Crystal record: YFe2C2 (I4/mmm)

This crystal was modelled from LaFe2C2 (I4/mmm) by replacing La by Y.

Our DFT code relaxed the cell in PBEsol, with our DFT code's soft PAW datasets, plane waves to 420 eV, Gaussian smearing of 0.1 eV. A copy was also relaxed with the hybrid HSE06 (our DFT code), the machine-learned potential PET-OMat-S and r2SCAN (our DFT code).

Computing times, on virtual CPUs of a shared AMD EPYC server
Method | k-points | One run
PBEsol (our DFT code) | 11×11×11 | 17 s on 1 CPU
r2SCAN (our DFT code) | 11×11×11 | 15 s on 1 CPU
HISS (our DFT code) | 9×9×9 | 1.8 min on 8 CPUs
HSE06 (our DFT code) | 9×9×9 | 65 s on 8 CPUs
RPA@r2SCAN (VASP) | n/a | not given
PET-OMat-S | n/a | under 1 s on 1 CPU
PBEsol+DMFT (w2dynamics) | 16×16×16 | not given
One run is the wall time to compute the 5-atom cell from scratch, at fixed geometry with those k-points, plus any analysis of its bands, orbitals and charges, which differs between methods. The RPA's time for a cell covers about twenty starts of its program, on the primitive cell and several k-meshes, which count as one run. DMFT's k-points and times are for primitive cells, which can have fewer atoms, and one run covers its bands and all the iterations of its loop.

The properties listed below are for a state with no moment on Fe. The formation energy's elemental references include diamond-cubic C. HSE06 tends to make a metal's bands too wide and its moments too large, so a GGA is often nearer to measurement. The density of states is a broadened average over interpolated bands, and can be 20% or more from the value at the Fermi level itself.

data_YFe2C2
_symmetry_space_group_name_H-M 'I4/mmm'
_symmetry_Int_Tables_number 139
_cell_length_a 3.413
_cell_length_b 3.413
_cell_length_c 9.406
_cell_angle_alpha 90
_cell_angle_beta 90
_cell_angle_gamma 90
loop_
_atom_site_label
_atom_site_fract_x
_atom_site_fract_y
_atom_site_fract_z
C1 0 0 0.3415
Fe1 0 0.5 0.25
Y1 0 0 0

Property | PBEsol | HSE06 | PET-OMat-S | r2SCAN
Formation energy (eV/atom) | −0.352 | 0.283 | −0.281 | −0.123
Volume per atom (Å³) | 10.96 | 11.07 | 11.34 | 11.21
Bulk modulus (GPa) | 178 | n/a | 157 | 177
Density of states at E_F (states/eV per atom) | 0.52 | 0.22 | n/a | 0.49
Shear modulus (GPa) | 103 | n/a | 81 | 94
Debye temperature from elasticity (K) | 579 | n/a | 518 | 557
Highest phonon at Γ (cm⁻¹) | 599 | n/a | 573 | 585

It has no band gap in PBEsol, and the states at the Fermi level are mainly Fe d. It has none in HISS or HSE06 either. Dynamical mean-field theory (PBEsol+DMFT in w2dynamics; U = 6.6 eV and J = 0.82 eV on Fe d) describes the paramagnet at 600 K. Such results depend on U and J. The paramagnet is a Fermi liquid. It has a mass enhancement of 1.2 and no large unscreened d moment.

At 0 K, PBEsol finds no imaginary vibration at the zone centre. The RPA's numerical error is about 5 meV per atom in a crystal with a clear gap and 15 in one without, or at times three times that, so it doesn't resolve smaller differences. Its formation energies count from magnetic elements whose own energies can be 0.1 to 0.2 eV per atom off. In RPA@r2SCAN (VASP), at the PBEsol geometry and so with some strain energy, this crystal's formation energy from the elements is −0.177 eV/atom.